Relaxed structures: Hg4Mg3Se2Te5

In Hg4Mg3Se2Te5, every Hg atom was replaced by Be, Cd or Pb. Each began in the structure of Hg4Mg3Se2Te5, and the atoms and the lattice relaxed within its symmetry.

Hg4Mg3Se2Te5 (R3m), relaxed in revPBE0:
{"group": "R3m", "cell": {"a": 4.56, "c": 77.787}, "sites": [["Hg", "3a", 0, 0, 0.0016], ["Hg", "3a", 0, 0, 0.1419], ["Hg", "3a", 0, 0, 0.5699], ["Hg", "3a", 0, 0, 0.858], ["Mg", "3a", 0, 0, 0.2853], ["Mg", "3a", 0, 0, 0.4258], ["Mg", "3a", 0, 0, 0.7171], ["Se", "3a", 0, 0, 0.7505], ["Se", "3a", 0, 0, 0.8928], ["Te", "3a", 0, 0, 0.0382], ["Te", "3a", 0, 0, 0.1784], ["Te", "3a", 0, 0, 0.3216], ["Te", "3a", 0, 0, 0.462], ["Te", "3a", 0, 0, 0.6067]]}

Be4Mg3Se2Te5 (R3m), relaxed in PBEsol:
{"group": "R3m", "cell": {"a": 4.078, "c": 72.155}, "sites": [["Be", "3a", 0, 0, 0.1481], ["Be", "3a", 0, 0, 0.5651], ["Be", "3a", 0, 0, 0.8593], ["Be", "3a", 0, 0, 0.9989], ["Mg", "3a", 0, 0, 0.2829], ["Mg", "3a", 0, 0, 0.4321], ["Mg", "3a", 0, 0, 0.7167], ["Se", "3a", 0, 0, 0.7521], ["Se", "3a", 0, 0, 0.89], ["Te", "3a", 0, 0, 0.0323], ["Te", "3a", 0, 0, 0.1817], ["Te", "3a", 0, 0, 0.3215], ["Te", "3a", 0, 0, 0.4707], ["Te", "3a", 0, 0, 0.5985]]}

Be4Mg3Se2Te5 (R3m), relaxed in revPBE0:
{"group": "R3m", "cell": {"a": 4.126, "c": 72.652}, "sites": [["Be", "3a", 0, 0, 0.148], ["Be", "3a", 0, 0, 0.5654], ["Be", "3a", 0, 0, 0.8593], ["Be", "3a", 0, 0, 0.999], ["Mg", "3a", 0, 0, 0.2829], ["Mg", "3a", 0, 0, 0.4318], ["Mg", "3a", 0, 0, 0.7166], ["Se", "3a", 0, 0, 0.752], ["Se", "3a", 0, 0, 0.89], ["Te", "3a", 0, 0, 0.0325], ["Te", "3a", 0, 0, 0.1816], ["Te", "3a", 0, 0, 0.3215], ["Te", "3a", 0, 0, 0.4704], ["Te", "3a", 0, 0, 0.5989]]}

Be4Mg3Se2Te5 (R3m), relaxed in HSE06:
{"group": "R3m", "cell": {"a": 4.102, "c": 72.285}, "sites": [["Be", "3a", 0, 0, 0.001], ["Be", "3a", 0, 0, 0.1407], ["Be", "3a", 0, 0, 0.4347], ["Be", "3a", 0, 0, 0.852], ["Mg", "3a", 0, 0, 0.2833], ["Mg", "3a", 0, 0, 0.5682], ["Mg", "3a", 0, 0, 0.7171], ["Se", "3a", 0, 0, 0.11], ["Se", "3a", 0, 0, 0.248], ["Te", "3a", 0, 0, 0.4012], ["Te", "3a", 0, 0, 0.5296], ["Te", "3a", 0, 0, 0.6785], ["Te", "3a", 0, 0, 0.8184], ["Te", "3a", 0, 0, 0.9675]]}

Cd4Mg3Se2Te5 (R3m), relaxed in PBEsol (doubtful: two programs disagree under PBEsol):
{"group": "R3m", "cell": {"a": 4.487, "c": 76.738}, "sites": [["Cd", "3a", 0, 0, 0.0015], ["Cd", "3a", 0, 0, 0.1422], ["Cd", "3a", 0, 0, 0.5693], ["Cd", "3a", 0, 0, 0.8585], ["Mg", "3a", 0, 0, 0.2851], ["Mg", "3a", 0, 0, 0.426], ["Mg", "3a", 0, 0, 0.7173], ["Se", "3a", 0, 0, 0.7508], ["Se", "3a", 0, 0, 0.8928], ["Te", "3a", 0, 0, 0.038], ["Te", "3a", 0, 0, 0.1787], ["Te", "3a", 0, 0, 0.3215], ["Te", "3a", 0, 0, 0.4623], ["Te", "3a", 0, 0, 0.606]]}

Cd4Mg3Se2Te5 (R3m), relaxed in revPBE0:
{"group": "R3m", "cell": {"a": 4.549, "c": 77.948}, "sites": [["Cd", "3a", 0, 0, 0.0015], ["Cd", "3a", 0, 0, 0.142], ["Cd", "3a", 0, 0, 0.5697], ["Cd", "3a", 0, 0, 0.8585], ["Mg", "3a", 0, 0, 0.2853], ["Mg", "3a", 0, 0, 0.4259], ["Mg", "3a", 0, 0, 0.7172], ["Se", "3a", 0, 0, 0.7505], ["Se", "3a", 0, 0, 0.8929], ["Te", "3a", 0, 0, 0.0381], ["Te", "3a", 0, 0, 0.1786], ["Te", "3a", 0, 0, 0.3214], ["Te", "3a", 0, 0, 0.462], ["Te", "3a", 0, 0, 0.6064]]}

Cd4Mg3Se2Te5 (R3m), relaxed in HSE06:
{"group": "R3m", "cell": {"a": 4.52, "c": 77.43}, "sites": [["Cd", "3a", 0, 0, 0.1415], ["Cd", "3a", 0, 0, 0.4304], ["Cd", "3a", 0, 0, 0.858], ["Cd", "3a", 0, 0, 0.9984], ["Mg", "3a", 0, 0, 0.2828], ["Mg", "3a", 0, 0, 0.5741], ["Mg", "3a", 0, 0, 0.7147], ["Se", "3a", 0, 0, 0.1071], ["Se", "3a", 0, 0, 0.2495], ["Te", "3a", 0, 0, 0.3936], ["Te", "3a", 0, 0, 0.538], ["Te", "3a", 0, 0, 0.6786], ["Te", "3a", 0, 0, 0.8214], ["Te", "3a", 0, 0, 0.9619]]}

Pb4Mg3Se2Te5 (R3m), unstable to distortion according to a learned potential, relaxed in PBEsol:
{"group": "R3m", "cell": {"a": 4.481, "c": 89.884}, "sites": [["Mg", "3a", 0, 0, 0.2888], ["Mg", "3a", 0, 0, 0.421], ["Mg", "3a", 0, 0, 0.7197], ["Pb", "3a", 0, 0, 0.0049], ["Pb", "3a", 0, 0, 0.1372], ["Pb", "3a", 0, 0, 0.5748], ["Pb", "3a", 0, 0, 0.8589], ["Se", "3a", 0, 0, 0.749], ["Se", "3a", 0, 0, 0.8936], ["Te", "3a", 0, 0, 0.0425], ["Te", "3a", 0, 0, 0.1742], ["Te", "3a", 0, 0, 0.3205], ["Te", "3a", 0, 0, 0.4529], ["Te", "3a", 0, 0, 0.6119]]}

Pb4Mg3Se2Te5 (R3m), unstable to distortion according to a learned potential, relaxed in revPBE0:
{"group": "R3m", "cell": {"a": 4.542, "c": 92.189}, "sites": [["Mg", "3a", 0, 0, 0.2803], ["Mg", "3a", 0, 0, 0.5794], ["Mg", "3a", 0, 0, 0.711], ["Pb", "3a", 0, 0, 0.1416], ["Pb", "3a", 0, 0, 0.4251], ["Pb", "3a", 0, 0, 0.8637], ["Pb", "3a", 0, 0, 0.9953], ["Se", "3a", 0, 0, 0.1059], ["Se", "3a", 0, 0, 0.2512], ["Te", "3a", 0, 0, 0.3872], ["Te", "3a", 0, 0, 0.5475], ["Te", "3a", 0, 0, 0.6792], ["Te", "3a", 0, 0, 0.8257], ["Te", "3a", 0, 0, 0.9569]]}

Pb4Mg3Se2Te5 (R3m), unstable to distortion according to a learned potential, relaxed in HSE06:
{"group": "R3m", "cell": {"a": 4.51, "c": 91.324}, "sites": [["Mg", "3a", 0, 0, 0.289], ["Mg", "3a", 0, 0, 0.4207], ["Mg", "3a", 0, 0, 0.7197], ["Pb", "3a", 0, 0, 0.0048], ["Pb", "3a", 0, 0, 0.1365], ["Pb", "3a", 0, 0, 0.5749], ["Pb", "3a", 0, 0, 0.8586], ["Se", "3a", 0, 0, 0.7488], ["Se", "3a", 0, 0, 0.894], ["Te", "3a", 0, 0, 0.043], ["Te", "3a", 0, 0, 0.1742], ["Te", "3a", 0, 0, 0.3207], ["Te", "3a", 0, 0, 0.4525], ["Te", "3a", 0, 0, 0.6126]]}

Cd4Mg3Se2Te5 (R3m), held on the lattice of Hg4Mg3Se2Te5, relaxed in r2SCAN:
{"group": "R3m", "cell": {"a": 4.536, "c": 77.306}, "sites": [["Cd", "3a", 0, 0, 0.0015], ["Cd", "3a", 0, 0, 0.1421], ["Cd", "3a", 0, 0, 0.5695], ["Cd", "3a", 0, 0, 0.8586], ["Mg", "3a", 0, 0, 0.2851], ["Mg", "3a", 0, 0, 0.4258], ["Mg", "3a", 0, 0, 0.7172], ["Se", "3a", 0, 0, 0.7506], ["Se", "3a", 0, 0, 0.893], ["Te", "3a", 0, 0, 0.0382], ["Te", "3a", 0, 0, 0.1787], ["Te", "3a", 0, 0, 0.3214], ["Te", "3a", 0, 0, 0.462], ["Te", "3a", 0, 0, 0.6063]]}

Cd4Mg3Se2Te5 (R3m), held on the lattice of Hg4Mg3Se2Te5, relaxed in PBEsol:
{"group": "R3m", "cell": {"a": 4.507, "c": 76.699}, "sites": [["Cd", "3a", 0, 0, 0.1415], ["Cd", "3a", 0, 0, 0.4307], ["Cd", "3a", 0, 0, 0.8578], ["Cd", "3a", 0, 0, 0.9986], ["Mg", "3a", 0, 0, 0.2828], ["Mg", "3a", 0, 0, 0.574], ["Mg", "3a", 0, 0, 0.7149], ["Se", "3a", 0, 0, 0.1071], ["Se", "3a", 0, 0, 0.2492], ["Te", "3a", 0, 0, 0.394], ["Te", "3a", 0, 0, 0.5376], ["Te", "3a", 0, 0, 0.6785], ["Te", "3a", 0, 0, 0.8213], ["Te", "3a", 0, 0, 0.962]]}

Cd4Mg3Se2Te5 (R3m), held on the lattice of Hg4Mg3Se2Te5, relaxed in revPBE0:
{"group": "R3m", "cell": {"a": 4.56, "c": 77.791}, "sites": [["Cd", "3a", 0, 0, 0.0015], ["Cd", "3a", 0, 0, 0.142], ["Cd", "3a", 0, 0, 0.5696], ["Cd", "3a", 0, 0, 0.8585], ["Mg", "3a", 0, 0, 0.2853], ["Mg", "3a", 0, 0, 0.4259], ["Mg", "3a", 0, 0, 0.7172], ["Se", "3a", 0, 0, 0.7505], ["Se", "3a", 0, 0, 0.8929], ["Te", "3a", 0, 0, 0.0382], ["Te", "3a", 0, 0, 0.1786], ["Te", "3a", 0, 0, 0.3215], ["Te", "3a", 0, 0, 0.462], ["Te", "3a", 0, 0, 0.6064]]}

Cd4Mg3Se2Te5 (R3m), held on the lattice of Hg4Mg3Se2Te5, relaxed in HSE06:
{"group": "R3m", "cell": {"a": 4.532, "c": 77.256}, "sites": [["Cd", "3a", 0, 0, 0.1415], ["Cd", "3a", 0, 0, 0.4304], ["Cd", "3a", 0, 0, 0.858], ["Cd", "3a", 0, 0, 0.9985], ["Mg", "3a", 0, 0, 0.2828], ["Mg", "3a", 0, 0, 0.5742], ["Mg", "3a", 0, 0, 0.7148], ["Se", "3a", 0, 0, 0.107], ["Se", "3a", 0, 0, 0.2494], ["Te", "3a", 0, 0, 0.3936], ["Te", "3a", 0, 0, 0.538], ["Te", "3a", 0, 0, 0.6785], ["Te", "3a", 0, 0, 0.8214], ["Te", "3a", 0, 0, 0.9618]]}
